Relaxed structures: Al2CS

Films of Al2CS with (11-20) faces were cut to different thicknesses. Each has the bulk's composition, and bare surfaces. Indices refer to the conventional cell of the ordered crystal (P3m1). The in-plane lattice was held at the bulk's, and all atoms relaxed.

Al2CS (P3m1), relaxed in PBEsol (GPAW):
{"group": "P3m1", "cell": {"a": 3.435, "c": 6.026}, "sites": [["Al", "1a", 0, 0, 0.0666], ["Al", "1b", "1/3", "2/3", 0.4413], ["C", "1a", 0, 0, 0.3833], ["S", "1b", "1/3", "2/3", 0.8688]]}

The (11-20) surface of Al2CS (P3m1), 3.4 Å film, relaxed in PBEsol (GPAW):
8
Lattice="6.0262 0 0 0 5.9494 0 0 0 14.7174" pbc="T T F"
S 0.909 2.945 6.375
C 3.837 4.916 6.503
Al 5.629 4.696 6.929
Al 3.124 3.309 7.157
Al 3.124 0.334 7.561
Al 5.629 1.722 7.788
C 3.837 1.941 8.214
S 0.909 5.919 8.342

The (11-20) surface of Al2CS (P3m1), 5.2 Å film, relaxed in PBEsol (GPAW):
12
Lattice="6.0262 0 0 0 5.9494 0 0 0 16.4348" pbc="T T F"
S 0.83 2.886 6.313
C 3.786 4.962 6.519
Al 5.62 4.764 6.623
Al 3.145 3.216 6.829
S 0.828 0.024 8.217
C 3.765 1.958 8.217
Al 5.725 2.073 8.217
Al 3.418 5.934 8.217
Al 3.145 3.216 9.606
Al 5.62 4.764 9.812
C 3.786 4.962 9.916
S 0.83 2.886 10.122

The (11-20) surface of Al2CS (P3m1), 6.9 Å film, relaxed in PBEsol (GPAW):
16
Lattice="6.0262 0 0 0 5.9494 0 0 0 18.1522" pbc="T T F"
S 0.837 2.893 6.267
Al 5.621 4.747 6.633
C 3.793 4.937 6.571
Al 3.097 3.234 6.966
Al 5.679 2.044 8.084
S 0.802 0.016 8.2
Al 3.417 0.005 8.184
C 3.752 1.954 8.241
C 3.752 4.929 9.912
S 0.802 2.991 9.952
Al 3.417 2.98 9.968
Al 5.679 5.019 10.068
Al 3.097 0.259 11.186
Al 5.621 1.773 11.519
C 3.793 1.962 11.581
S 0.837 5.868 11.885

The (11-20) surface of Al2CS (P3m1), 8.6 Å film, relaxed in PBEsol (GPAW):
20
Lattice="6.0262 0 0 0 5.9494 0 0 0 19.8696" pbc="T T F"
S 0.838 2.893 6.248
Al 5.613 4.749 6.602
C 3.788 4.94 6.598
Al 3.093 3.235 6.976
Al 5.678 2.041 8.058
S 0.807 0.021 8.151
C 3.757 1.947 8.246
Al 3.391 5.949 8.232
S 0.773 2.964 9.935
Al 3.422 2.974 9.935
C 3.721 4.954 9.935
Al 5.647 4.983 9.935
C 3.757 1.947 11.623
Al 3.391 5.949 11.638
S 0.807 0.021 11.719
Al 5.678 2.041 11.812
Al 3.093 3.235 12.893
Al 5.613 4.749 13.268
C 3.788 4.94 13.271
S 0.838 2.893 13.622
